Relaxed structures: Nb2MoN3

In Nb2MoN3, one N atom in 24 (site 2 of 3) was replaced by C, O or F. All runs used one cell of 48 atoms, in which the atoms and the lattice relaxed.

Nb2MoN3 (P-6m2), relaxed in r2SCAN:
{"group": "P-6m2", "cell": {"a": 2.949, "c": 16.646}, "sites": [["Mo", "2h", "1/3", "2/3", 0.1658], ["N", "2i", "2/3", "1/3", 0.0844], ["N", "2i", "2/3", "1/3", 0.246], ["N", "2i", "2/3", "1/3", 0.4154], ["Nb", "1a", 0, 0, 0], ["Nb", "1d", "1/3", "2/3", 0.5], ["Nb", "2g", 0, 0, 0.3318]]}

Nb2MoN3 (P-6m2), relaxed in HSE06:
{"group": "P-6m2", "cell": {"a": 2.93, "c": 16.514}, "sites": [["Mo", "2h", "1/3", "2/3", 0.1659], ["N", "2i", "2/3", "1/3", 0.0845], ["N", "2i", "2/3", "1/3", 0.2458], ["N", "2i", "2/3", "1/3", 0.4155], ["Nb", "1a", 0, 0, 0], ["Nb", "1d", "1/3", "2/3", 0.5], ["Nb", "2g", 0, 0, 0.3318]]}

Nb2MoN3 (P-6m2), relaxed in HISS:
{"group": "P-6m2", "cell": {"a": 2.92, "c": 16.507}, "sites": [["Mo", "2h", "1/3", "2/3", 0.1659], ["N", "2i", "2/3", "1/3", 0.0849], ["N", "2i", "2/3", "1/3", 0.2458], ["N", "2i", "2/3", "1/3", 0.4154], ["Nb", "1a", 0, 0, 0], ["Nb", "1d", "1/3", "2/3", 0.5], ["Nb", "2g", 0, 0, 0.3318]]}

C substituting for N (site 2 of 3) in Nb2MoN3 (P-6m2), 1 in 24, relaxed in r2SCAN:
{"group": "P3m1", "cell": {"a": 5.904, "c": 16.633}, "sites": [["C", "1a", 0, 0, 0.4156], ["Mo", "1b", "1/3", "2/3", 0.1661], ["Mo", "1b", "1/3", "2/3", 0.8339], ["Mo", "3d", 0.333, 0.1665, 0.1661], ["Mo", "3d", 0.3332, 0.1666, 0.834], ["N", "1a", 0, 0, 0.0843], ["N", "1a", 0, 0, 0.2457], ["N", "1a", 0, 0, 0.585], ["N", "1a", 0, 0, 0.7541], ["N", "1a", 0, 0, 0.9155], ["N", "3d", 0.0001, 0.5, 0.0842], ["N", "3d", 0.0009, 0.5005, 0.5852], ["N", "3d", 0.5, 0, 0.9155], ["N", "3d", 0.5001, 0.0003, 0.754], ["N", "3d", 0.5002, 0.0004, 0.4157], ["N", "3d", 0.5005, 0.001, 0.2452], ["Nb", "1b", "1/3", "2/3", 0.5003], ["Nb", "1c", "2/3", "1/3", 0.3319], ["Nb", "1c", "2/3", "1/3", 0.6678], ["Nb", "1c", "2/3", "1/3", 0.9999], ["Nb", "3d", 0.1661, 0.3322, 0.3328], ["Nb", "3d", 0.1667, 0.3333, 0.9999], ["Nb", "3d", 0.1667, 0.3335, 0.6681], ["Nb", "3d", 0.3325, 0.1662, 0.4994]]}

C substituting for N (site 2 of 3) in Nb2MoN3 (P-6m2), 1 in 24, relaxed in PBEsol:
{"group": "P3m1", "cell": {"a": 5.886, "c": 16.395}, "sites": [["C", "1a", 0, 0, 0.4156], ["Mo", "1b", "1/3", "2/3", 0.1662], ["Mo", "1b", "1/3", "2/3", 0.8339], ["Mo", "3d", 0.3331, 0.1665, 0.1661], ["Mo", "3d", 0.3331, 0.1666, 0.8341], ["N", "1a", 0, 0, 0.0842], ["N", "1a", 0, 0, 0.246], ["N", "1a", 0, 0, 0.585], ["N", "1a", 0, 0, 0.7538], ["N", "1a", 0, 0, 0.9156], ["N", "3d", 0.0002, 0.5001, 0.0842], ["N", "3d", 0.001, 0.5005, 0.585], ["N", "3d", 0.5, 0.0001, 0.9156], ["N", "3d", 0.5001, 0.0003, 0.4156], ["N", "3d", 0.5002, 0.0004, 0.7536], ["N", "3d", 0.5006, 0.0012, 0.2457], ["Nb", "1b", "1/3", "2/3", 0.5002], ["Nb", "1c", "2/3", "1/3", 0.3318], ["Nb", "1c", "2/3", "1/3", 0.6679], ["Nb", "1c", "2/3", "1/3", 0], ["Nb", "3d", 0.1663, 0.3326, 0.3325], ["Nb", "3d", 0.1666, 0.3333, 0.9999], ["Nb", "3d", 0.1667, 0.3334, 0.6682], ["Nb", "3d", 0.3328, 0.1664, 0.4994]]}

C substituting for N (site 2 of 3) in Nb2MoN3 (P-6m2), 1 in 24, relaxed in HSE06:
{"group": "P3m1", "cell": {"a": 5.862, "c": 16.522}, "sites": [["C", "1a", 0, 0, 0.4155], ["Mo", "1b", "1/3", "2/3", 0.1659], ["Mo", "1b", "1/3", "2/3", 0.8339], ["Mo", "3d", 0.3328, 0.1664, 0.166], ["Mo", "3d", 0.3333, 0.1666, 0.834], ["N", "1a", 0, 0, 0.0843], ["N", "1a", 0, 0, 0.2453], ["N", "1a", 0, 0, 0.5853], ["N", "1a", 0, 0, 0.7544], ["N", "1a", 0, 0, 0.9154], ["N", "3d", 0, 0.5, 0.9154], ["N", "3d", 0.0009, 0.5004, 0.5855], ["N", "3d", 0.5, 0.0001, 0.0842], ["N", "3d", 0.5001, 0.0003, 0.7543], ["N", "3d", 0.5002, 0.0004, 0.4156], ["N", "3d", 0.5004, 0.0008, 0.2447], ["Nb", "1b", "1/3", "2/3", 0.5004], ["Nb", "1c", "2/3", "1/3", 0.3319], ["Nb", "1c", "2/3", "1/3", 0.668], ["Nb", "1c", "2/3", "1/3", 0.9998], ["Nb", "3d", 0.1662, 0.3323, 0.3327], ["Nb", "3d", 0.1667, 0.3333, 0.9998], ["Nb", "3d", 0.1668, 0.3335, 0.6681], ["Nb", "3d", 0.3327, 0.1664, 0.4995]]}

O substituting for N (site 2 of 3) in Nb2MoN3 (P-6m2), 1 in 24, relaxed in r2SCAN:
{"group": "P3m1", "cell": {"a": 5.898, "c": 16.676}, "sites": [["Mo", "1b", "1/3", "2/3", 0.1652], ["Mo", "1b", "1/3", "2/3", 0.8344], ["Mo", "3d", 0.3331, 0.1665, 0.8344], ["Mo", "3d", 0.3335, 0.1667, 0.1651], ["N", "1a", 0, 0, 0.0842], ["N", "1a", 0, 0, 0.2464], ["N", "1a", 0, 0, 0.5845], ["N", "1a", 0, 0, 0.754], ["N", "1a", 0, 0, 0.9156], ["N", "3d", 0.0001, 0.5001, 0.0842], ["N", "3d", 0.0002, 0.5001, 0.2463], ["N", "3d", 0.5, 0, 0.754], ["N", "3d", 0.5, 0.0001, 0.9156], ["N", "3d", 0.5, 0.0001, 0.4153], ["N", "3d", 0.5001, 0.0001, 0.5848], ["Nb", "1b", "1/3", "2/3", 0.4998], ["Nb", "1c", "2/3", "1/3", 0.3318], ["Nb", "1c", "2/3", "1/3", 0.6688], ["Nb", "1c", "2/3", "1/3", 0.9999], ["Nb", "3d", 0.1666, 0.3332, 0.6688], ["Nb", "3d", 0.1666, 0.3333, 0.9999], ["Nb", "3d", 0.1686, 0.3372, 0.3302], ["Nb", "3d", 0.337, 0.1685, 0.5015], ["O", "1a", 0, 0, 0.4153]]}

O substituting for N (site 2 of 3) in Nb2MoN3 (P-6m2), 1 in 24, relaxed in PBEsol:
{"group": "P3m1", "cell": {"a": 5.88, "c": 16.439}, "sites": [["Mo", "1b", "1/3", "2/3", 0.1654], ["Mo", "1b", "1/3", "2/3", 0.8345], ["Mo", "3d", 0.3332, 0.1666, 0.8344], ["Mo", "3d", 0.3333, 0.1666, 0.1652], ["N", "1a", 0, 0, 0.0842], ["N", "1a", 0, 0, 0.2467], ["N", "1a", 0, 0, 0.5846], ["N", "1a", 0, 0, 0.7538], ["N", "1a", 0, 0, 0.9156], ["N", "3d", 0.0001, 0.5001, 0.5849], ["N", "3d", 0.0002, 0.5001, 0.0842], ["N", "3d", 0.5, 0, 0.2464], ["N", "3d", 0.5, 0, 0.9156], ["N", "3d", 0.5, 0.0001, 0.7538], ["N", "3d", 0.5001, 0.0001, 0.4152], ["Nb", "1b", "1/3", "2/3", 0.4998], ["Nb", "1c", "2/3", "1/3", 0.3316], ["Nb", "1c", "2/3", "1/3", 0.6687], ["Nb", "1c", "2/3", "1/3", 0.9999], ["Nb", "3d", 0.1666, 0.3332, 0.6689], ["Nb", "3d", 0.1666, 0.3333, 0.9999], ["Nb", "3d", 0.1686, 0.3372, 0.3301], ["Nb", "3d", 0.337, 0.1685, 0.5014], ["O", "1a", 0, 0, 0.4152]]}

O substituting for N (site 2 of 3) in Nb2MoN3 (P-6m2), 1 in 24, relaxed in HISS (doubtful: the cells may differ in a second way, such as a distortion that only some of them made, so their differences needn't come from the stated change):
{"group": "P3m1", "cell": {"a": 5.827, "c": 16.638}, "sites": [["Mo", "1b", "1/3", "2/3", 0.1656], ["Mo", "1b", "1/3", "2/3", 0.8343], ["Mo", "3d", 0.3061, 0.153, 0.834], ["Mo", "3d", 0.3466, 0.1733, 0.1659], ["N", "1a", 0, 0, 0.0871], ["N", "1a", 0, 0, 0.2465], ["N", "1a", 0, 0, 0.5827], ["N", "1a", 0, 0, 0.7466], ["N", "1a", 0, 0, 0.9224], ["N", "3d", 0.0025, 0.5013, 0.0847], ["N", "3d", 0.003, 0.5015, 0.2474], ["N", "3d", 0.5, 0, 0.7533], ["N", "3d", 0.5, 0.0001, 0.9158], ["N", "3d", 0.5, 0.0001, 0.4153], ["N", "3d", 0.5004, 0.0007, 0.5838], ["Nb", "1b", "1/3", "2/3", 0.4995], ["Nb", "1c", "2/3", "1/3", 0.3323], ["Nb", "1c", "2/3", "1/3", 0.6695], ["Nb", "1c", "2/3", "1/3", 0.9985], ["Nb", "3d", 0.1669, 0.3338, 0.0013], ["Nb", "3d", 0.167, 0.3339, 0.667], ["Nb", "3d", 0.1685, 0.3369, 0.3305], ["Nb", "3d", 0.337, 0.1685, 0.501], ["O", "1a", 0, 0, 0.4151]]}

F substituting for N (site 2 of 3) in Nb2MoN3 (P-6m2), 1 in 24, relaxed in r2SCAN:
{"group": "P3m1", "cell": {"a": 5.908, "c": 16.743}, "sites": [["F", "1a", 0, 0, 0.42], ["Mo", "1b", "1/3", "2/3", 0.1633], ["Mo", "1b", "1/3", "2/3", 0.8347], ["Mo", "3d", 0.332, 0.166, 0.1646], ["Mo", "3d", 0.3333, 0.1666, 0.8346], ["N", "1a", 0, 0, 0.0828], ["N", "1a", 0, 0, 0.2467], ["N", "1a", 0, 0, 0.5853], ["N", "1a", 0, 0, 0.7546], ["N", "1a", 0, 0, 0.9153], ["N", "3d", 0, 0.5, 0.9154], ["N", "3d", 0.0016, 0.5008, 0.5867], ["N", "3d", 0.0017, 0.5009, 0.2442], ["N", "3d", 0.5, 0.0001, 0.7547], ["N", "3d", 0.5001, 0.0001, 0.4153], ["N", "3d", 0.5001, 0.0002, 0.083], ["Nb", "1b", "1/3", "2/3", 0.4995], ["Nb", "1c", "2/3", "1/3", 0.3314], ["Nb", "1c", "2/3", "1/3", 0.67], ["Nb", "1c", "2/3", "1/3", 0.9995], ["Nb", "3d", 0.1665, 0.3331, 0.6697], ["Nb", "3d", 0.1665, 0.3331, 0.9994], ["Nb", "3d", 0.172, 0.344, 0.3269], ["Nb", "3d", 0.3455, 0.1728, 0.5043]]}

F substituting for N (site 2 of 3) in Nb2MoN3 (P-6m2), 1 in 24, relaxed in PBEsol:
{"group": "P3m1", "cell": {"a": 5.892, "c": 16.499}, "sites": [["F", "1a", 0, 0, 0.42], ["Mo", "1b", "1/3", "2/3", 0.1639], ["Mo", "1b", "1/3", "2/3", 0.8348], ["Mo", "3d", 0.3325, 0.1662, 0.1647], ["Mo", "3d", 0.3335, 0.1667, 0.8346], ["N", "1a", 0, 0, 0.083], ["N", "1a", 0, 0, 0.247], ["N", "1a", 0, 0, 0.5853], ["N", "1a", 0, 0, 0.7545], ["N", "1a", 0, 0, 0.9154], ["N", "3d", 0, 0.5, 0.9156], ["N", "3d", 0.0001, 0.5, 0.7545], ["N", "3d", 0.0001, 0.5001, 0.4151], ["N", "3d", 0.0003, 0.5001, 0.2441], ["N", "3d", 0.0025, 0.5012, 0.5869], ["N", "3d", 0.5001, 0.0002, 0.083], ["Nb", "1b", "1/3", "2/3", 0.4992], ["Nb", "1c", "2/3", "1/3", 0.3315], ["Nb", "1c", "2/3", "1/3", 0.6699], ["Nb", "1c", "2/3", "1/3", 0.9995], ["Nb", "3d", 0.1665, 0.333, 0.6697], ["Nb", "3d", 0.1666, 0.3331, 0.9995], ["Nb", "3d", 0.1722, 0.3445, 0.3266], ["Nb", "3d", 0.346, 0.173, 0.5043]]}

F substituting for N (site 2 of 3) in Nb2MoN3 (P-6m2), 1 in 24, relaxed in HSE06:
{"group": "P3m1", "cell": {"a": 5.869, "c": 16.624}, "sites": [["F", "1a", 0, 0, 0.4263], ["Mo", "1b", "1/3", "2/3", 0.1637], ["Mo", "1b", "1/3", "2/3", 0.8347], ["Mo", "3d", 0.3254, 0.1627, 0.1644], ["Mo", "3d", 0.3343, 0.1672, 0.8346], ["N", "1a", 0, 0, 0.082], ["N", "1a", 0, 0, 0.2461], ["N", "1a", 0, 0, 0.5859], ["N", "1a", 0, 0, 0.7549], ["N", "1a", 0, 0, 0.9149], ["N", "3d", 0.0002, 0.5001, 0.7549], ["N", "3d", 0.0003, 0.5001, 0.2439], ["N", "3d", 0.0003, 0.5002, 0.9153], ["N", "3d", 0.0011, 0.5005, 0.4149], ["N", "3d", 0.0015, 0.5008, 0.5867], ["N", "3d", 0.5005, 0.001, 0.0829], ["Nb", "1b", "1/3", "2/3", 0.4994], ["Nb", "1c", "2/3", "1/3", 0.3312], ["Nb", "1c", "2/3", "1/3", 0.67], ["Nb", "1c", "2/3", "1/3", 0.9997], ["Nb", "3d", 0.1666, 0.3332, 0.6698], ["Nb", "3d", 0.1667, 0.3333, 0.9992], ["Nb", "3d", 0.1707, 0.3414, 0.326], ["Nb", "3d", 0.3458, 0.1729, 0.5045]]}
